Crystal record: FeCoCd (P63/mmc)

FeCoCd was derived from FeCoGa (P63/mmc) by replacing Ga by Si, then replacing Si by Cd.

How was it computed?
Structure relaxed by r2SCAN in the program VASP. Also run on that structure: TM (VASP). Relaxed separately: PBEsol (VASP) and the machine-learned potential PET-OMat-S.

Computing times, on virtual CPUs of a shared Intel Xeon server
Method | k-points | One run
r2SCAN (VASP) | 10×10×7 | not given
PBEsol (VASP) | 10×10×7 | not given
TM (VASP) | 10×10×7 | not given
RPA@PBEsol (VASP) | n/a | not given
PET-OMat-S | n/a | under 1 s on 1 CPU
PBEsol+DMFT (w2dynamics) | 14×14×10 | 10 min on 8 CPUs
One run is the wall time to compute the 6-atom cell from scratch, at fixed geometry with those k-points, plus any analysis of its bands, orbitals and charges, which differs between methods. The RPA's time for a cell covers about twenty starts of its program, on the primitive cell and several k-meshes, which count as one run. DMFT's k-points and times are for primitive cells, which can have fewer atoms, and one run covers its bands and all the iterations of its loop.

A machine-learned potential finds that this structure, once disturbed, distorts and gains at least 145 meV per atom. r2SCAN tends to overstate a metal's moments. TM is Tao and Mo's meta-GGA, which comes from an expansion of the density matrix. The density of states is a broadened average over interpolated bands, and can be 20% or more from the value at the Fermi level itself. Bulk FeCoCd was computed with parallel spins. At its relaxed geometry under PBEsol, one antiparallel start ends about 85 meV per magnetic atom higher, and no other order was tried.

Where are the atoms?
The crystal is hexagonal (P63/mmc). Its primitive cell in extended XYZ format, in Å:
6
Lattice="4.3623 0 0 -2.1812 3.7779 0 0 0 5.2389" pbc="T T T"
Fe 0 0 0
Fe 0 0 2.619
Co 0 2.519 1.31
Co 2.181 1.259 3.929
Cd 0 2.519 3.929
Cd 2.181 1.259 1.31

What is known of its stability?
At 0 K, PET-OMat-S finds it unstable against strain. In r2SCAN it is unstable against its elements. The RPA's numerical error is about 5 meV per atom in a crystal with a clear gap and 15 in one without (40 in a magnetic metal), or at times three times that, so it doesn't resolve smaller differences. Its formation energies count from magnetic elements whose own energies can be 0.1 to 0.2 eV per atom off. In RPA@PBEsol (VASP), at the r2SCAN geometry and so with some strain energy, this crystal's formation energy from the elements is 0.311 eV/atom.

What does the calculation predict?
Method | Formation energy (eV/atom) | Spin moment per atom (μB) | Volume per atom (Å³) | Density of states at E_F (states/eV per atom)
r2SCAN | 0.433 | 1.50 | 14.39 | 0.84
PBEsol | 0.439 | 1.26 | 13.67 | 1.05
PET-OMat-S | 0.421 | n/a | 14.35 | n/a
TM | n/a | 1.38 | n/a | 1.02

It has no band gap in r2SCAN, and the states at the Fermi level are mainly Co d and Fe d. Dynamical mean-field theory (PBEsol+DMFT in w2dynamics; U = 7.3 eV and J = 0.88 eV on Co d; U = 6.6 eV and J = 0.82 eV on Fe d) describes the paramagnet at 600 K. Such results depend on U and J. The paramagnet is a metal whose carriers scatter strongly off the large moments of Fe, so no mass enhancement is given. It has unscreened d moments of up to 2.6 μB.